Relaxed structures: RhCoZnGa

One point defect at a time was put into RhCoZnGa: Rh-on-Co antisite; Ga vacancy; Ga-on-Rh antisite. The perfect cell has 32 atoms. Its lattice was held, and the atoms relaxed.

RhCoZnGa (F-43m), relaxed in r2SCAN (our DFT code):
{"group": "F-43m", "cell": {"a": 5.844}, "sites": [["Co", "4a", 0, 0, 0], ["Ga", "4c", 0.25, 0.25, 0.25], ["Rh", "4b", 0, 0, 0.5], ["Zn", "4d", 0.25, 0.25, 0.75]]}

RhCoZnGa (F-43m), relaxed in PBEsol (our DFT code):
{"group": "F-43m", "cell": {"a": 5.826}, "sites": [["Co", "4a", 0, 0, 0], ["Ga", "4c", 0.25, 0.25, 0.25], ["Rh", "4b", 0, 0, 0.5], ["Zn", "4d", 0.25, 0.25, 0.75]]}

RhCoZnGa (F-43m), relaxed in SOGGA11 (VASP):
{"group": "F-43m", "cell": {"a": 5.973}, "sites": [["Co", "4a", 0, 0, 0], ["Ga", "4c", 0.25, 0.25, 0.25], ["Rh", "4b", 0, 0, 0.5], ["Zn", "4d", 0.25, 0.25, 0.75]]}

RhCoZnGa (F-43m), relaxed in r2SCAN+rVV10 (our DFT code):
{"group": "F-43m", "cell": {"a": 5.824}, "sites": [["Co", "4a", 0, 0, 0], ["Ga", "4c", 0.25, 0.25, 0.25], ["Rh", "4b", 0, 0, 0.5], ["Zn", "4d", 0.25, 0.25, 0.75]]}

A neutral Rh-on-Co antisite in RhCoZnGa (F-43m), 32-atom cell, relaxed in r2SCAN (our DFT code):
{"group": "F-43m", "cell": {"a": 11.687}, "sites": [["Co", "4b", 0, 0, 0.5], ["Co", "24g", 0.0002, 0.25, 0.75], ["Ga", "16e", 0.125, 0.125, 0.375], ["Ga", "16e", 0.1264, 0.1264, 0.8736], ["Rh", "4a", 0, 0, 0], ["Rh", "4c", 0.25, 0.25, 0.25], ["Rh", "4d", 0.25, 0.25, 0.75], ["Rh", "24f", 0, 0, 0.2513], ["Zn", "16e", 0.125, 0.125, 0.625], ["Zn", "16e", 0.1266, 0.1266, 0.1266]]}

A neutral Rh-on-Co antisite in RhCoZnGa (F-43m), 32-atom cell, relaxed in PBEsol (our DFT code):
{"group": "F-43m", "cell": {"a": 11.652}, "sites": [["Co", "4b", 0, 0, 0.5], ["Co", "24g", 0.0002, 0.25, 0.75], ["Ga", "16e", 0.1249, 0.1249, 0.3751], ["Ga", "16e", 0.1265, 0.1265, 0.8735], ["Rh", "4a", 0, 0, 0], ["Rh", "4c", 0.25, 0.25, 0.25], ["Rh", "4d", 0.25, 0.25, 0.75], ["Rh", "24f", 0, 0, 0.251], ["Zn", "16e", 0.1249, 0.1249, 0.6249], ["Zn", "16e", 0.1266, 0.1266, 0.1266]]}

A neutral Rh-on-Co antisite in RhCoZnGa (F-43m), 32-atom cell, relaxed in SOGGA11 (VASP):
{"group": "F-43m", "cell": {"a": 11.946}, "sites": [["Co", "4b", 0, 0, 0.5], ["Co", "24g", 0.0002, 0.25, 0.75], ["Ga", "16e", 0.1248, 0.1248, 0.3752], ["Ga", "16e", 0.126, 0.126, 0.874], ["Rh", "4a", 0, 0, 0], ["Rh", "4c", 0.25, 0.25, 0.25], ["Rh", "4d", 0.25, 0.25, 0.75], ["Rh", "24f", 0, 0, 0.2511], ["Zn", "16e", 0.125, 0.125, 0.625], ["Zn", "16e", 0.1264, 0.1264, 0.1264]]}

A neutral Rh-on-Co antisite in RhCoZnGa (F-43m), 32-atom cell, relaxed in r2SCAN+rVV10 (our DFT code):
{"group": "F-43m", "cell": {"a": 11.648}, "sites": [["Co", "4b", 0, 0, 0.5], ["Co", "24g", 0.0001, 0.25, 0.75], ["Ga", "16e", 0.1249, 0.1249, 0.3751], ["Ga", "16e", 0.1265, 0.1265, 0.8735], ["Rh", "4a", 0, 0, 0], ["Rh", "4c", 0.25, 0.25, 0.25], ["Rh", "4d", 0.25, 0.25, 0.75], ["Rh", "24f", 0, 0, 0.2512], ["Zn", "16e", 0.125, 0.125, 0.625], ["Zn", "16e", 0.1266, 0.1266, 0.1266]]}

A neutral Ga vacancy in RhCoZnGa (F-43m), 32-atom cell, relaxed in r2SCAN (our DFT code):
{"group": "F-43m", "cell": {"a": 11.687}, "sites": [["Co", "16e", 0.1242, 0.1242, 0.6242], ["Co", "16e", 0.1256, 0.1256, 0.1256], ["Ga", "4b", 0, 0, 0.5], ["Ga", "24g", 0.0004, 0.25, 0.75], ["Rh", "16e", 0.1242, 0.1242, 0.8758], ["Rh", "16e", 0.1243, 0.1243, 0.3757], ["Zn", "4c", 0.25, 0.25, 0.25], ["Zn", "4d", 0.25, 0.25, 0.75], ["Zn", "24f", 0, 0, 0.2459]]}

A neutral Ga vacancy in RhCoZnGa (F-43m), 32-atom cell, relaxed in PBEsol (our DFT code):
{"group": "F-43m", "cell": {"a": 11.652}, "sites": [["Co", "16e", 0.1243, 0.1243, 0.6243], ["Co", "16e", 0.1252, 0.1252, 0.1252], ["Ga", "4b", 0, 0, 0.5], ["Ga", "24g", 0.0007, 0.25, 0.75], ["Rh", "16e", 0.1237, 0.1237, 0.8763], ["Rh", "16e", 0.1244, 0.1244, 0.3756], ["Zn", "4c", 0.25, 0.25, 0.25], ["Zn", "4d", 0.25, 0.25, 0.75], ["Zn", "24f", 0, 0, 0.2464]]}

A neutral Ga vacancy in RhCoZnGa (F-43m), 32-atom cell, relaxed in SOGGA11 (VASP):
{"group": "F-43m", "cell": {"a": 11.946}, "sites": [["Co", "16e", 0.124, 0.124, 0.624], ["Co", "16e", 0.1247, 0.1247, 0.1247], ["Ga", "4b", 0, 0, 0.5], ["Ga", "24g", 0.0002, 0.25, 0.75], ["Rh", "16e", 0.1242, 0.1242, 0.3758], ["Rh", "16e", 0.1256, 0.1256, 0.8744], ["Zn", "4c", 0.25, 0.25, 0.25], ["Zn", "4d", 0.25, 0.25, 0.75], ["Zn", "24f", 0, 0, 0.2451]]}

A neutral Ga vacancy in RhCoZnGa (F-43m), 32-atom cell, relaxed in r2SCAN+rVV10 (our DFT code):
{"group": "F-43m", "cell": {"a": 11.648}, "sites": [["Co", "16e", 0.1242, 0.1242, 0.6242], ["Co", "16e", 0.1254, 0.1254, 0.1254], ["Ga", "4b", 0, 0, 0.5], ["Ga", "24g", 0.0005, 0.25, 0.75], ["Rh", "16e", 0.1239, 0.1239, 0.8761], ["Rh", "16e", 0.1244, 0.1244, 0.3756], ["Zn", "4c", 0.25, 0.25, 0.25], ["Zn", "4d", 0.25, 0.25, 0.75], ["Zn", "24f", 0, 0, 0.2462]]}

A neutral Ga-on-Rh antisite in RhCoZnGa (F-43m), 32-atom cell, relaxed in r2SCAN (our DFT code):
{"group": "F-43m", "cell": {"a": 11.687}, "sites": [["Co", "4a", 0, 0, 0], ["Co", "4b", 0, 0, 0.5], ["Co", "24g", 0.0058, 0.25, 0.75], ["Ga", "4d", 0.25, 0.25, 0.75], ["Ga", "16e", 0.1203, 0.1203, 0.8797], ["Ga", "16e", 0.1253, 0.1253, 0.3747], ["Rh", "4c", 0.25, 0.25, 0.25], ["Rh", "24f", 0, 0, 0.2506], ["Zn", "16e", 0.1233, 0.1233, 0.6233], ["Zn", "16e", 0.1258, 0.1258, 0.1258]]}

A neutral Ga-on-Rh antisite in RhCoZnGa (F-43m), 32-atom cell, relaxed in PBEsol (our DFT code):
{"group": "F-43m", "cell": {"a": 11.652}, "sites": [["Co", "4a", 0, 0, 0], ["Co", "4b", 0, 0, 0.5], ["Co", "24g", 0.0055, 0.25, 0.75], ["Ga", "4d", 0.25, 0.25, 0.75], ["Ga", "16e", 0.1204, 0.1204, 0.8796], ["Ga", "16e", 0.1253, 0.1253, 0.3747], ["Rh", "4c", 0.25, 0.25, 0.25], ["Rh", "24f", 0, 0, 0.2507], ["Zn", "16e", 0.1235, 0.1235, 0.6235], ["Zn", "16e", 0.1257, 0.1257, 0.1257]]}

A neutral Ga-on-Rh antisite in RhCoZnGa (F-43m), 32-atom cell, relaxed in SOGGA11 (VASP):
{"group": "F-43m", "cell": {"a": 11.946}, "sites": [["Co", "4a", 0, 0, 0], ["Co", "4b", 0, 0, 0.5], ["Co", "24g", 0.0062, 0.25, 0.75], ["Ga", "4d", 0.25, 0.25, 0.75], ["Ga", "16e", 0.1192, 0.1192, 0.8808], ["Ga", "16e", 0.1255, 0.1255, 0.3745], ["Rh", "4c", 0.25, 0.25, 0.25], ["Rh", "24f", 0, 0, 0.2506], ["Zn", "16e", 0.1226, 0.1226, 0.6226], ["Zn", "16e", 0.1263, 0.1263, 0.1263]]}

A neutral Ga-on-Rh antisite in RhCoZnGa (F-43m), 32-atom cell, relaxed in r2SCAN+rVV10 (our DFT code):
{"group": "F-43m", "cell": {"a": 11.648}, "sites": [["Co", "4a", 0, 0, 0], ["Co", "4b", 0, 0, 0.5], ["Co", "24g", 0.0057, 0.25, 0.75], ["Ga", "4d", 0.25, 0.25, 0.75], ["Ga", "16e", 0.1205, 0.1205, 0.8795], ["Ga", "16e", 0.1253, 0.1253, 0.3747], ["Rh", "4c", 0.25, 0.25, 0.25], ["Rh", "24f", 0, 0, 0.2506], ["Zn", "16e", 0.1234, 0.1234, 0.6234], ["Zn", "16e", 0.1257, 0.1257, 0.1257]]}
